Relaxed structures: Pb3S2Se

In Pb3S2Se, every Pb atom was replaced by Ge or Cd. Each began in the structure of Pb3S2Se, and the atoms and the lattice relaxed within its symmetry.

Pb3S2Se (I4/mmm), relaxed in LDA (SIESTA):
{"group": "I4/mmm", "cell": {"a": 4.211, "c": 17.85}, "sites": [["Pb", "2b", 0, 0, 0.5], ["Pb", "4e", 0, 0, 0.17], ["S", "4e", 0, 0, 0.3336], ["Se", "2a", 0, 0, 0]]}

Ge3S2Se (I4/mmm), unstable to distortion according to a learned potential, relaxed in r2SCAN (VASP):
{"group": "I4/mmm", "cell": {"a": 3.872, "c": 16.412}, "sites": [["Ge", "2b", 0, 0, 0.5], ["Ge", "4e", 0, 0, 0.1712], ["S", "4e", 0, 0, 0.332], ["Se", "2a", 0, 0, 0]]}

Ge3S2Se (I4/mmm), unstable to distortion according to a learned potential, relaxed in LDA (SIESTA):
{"group": "I4/mmm", "cell": {"a": 3.843, "c": 16.276}, "sites": [["Ge", "2b", 0, 0, 0.5], ["Ge", "4e", 0, 0, 0.1712], ["S", "4e", 0, 0, 0.3329], ["Se", "2a", 0, 0, 0]]}

Cd3S2Se (I4/mmm), relaxed in PBE (VASP):
{"group": "I4/mmm", "cell": {"a": 3.955, "c": 16.75}, "sites": [["Cd", "2b", 0, 0, 0.5], ["Cd", "4e", 0, 0, 0.1713], ["S", "4e", 0, 0, 0.3324], ["Se", "2a", 0, 0, 0]]}

Cd3S2Se (I4/mmm), relaxed in LDA (SIESTA):
{"group": "I4/mmm", "cell": {"a": 3.843, "c": 16.287}, "sites": [["Cd", "2b", 0, 0, 0.5], ["Cd", "4e", 0, 0, 0.1716], ["S", "4e", 0, 0, 0.3332], ["Se", "2a", 0, 0, 0]]}
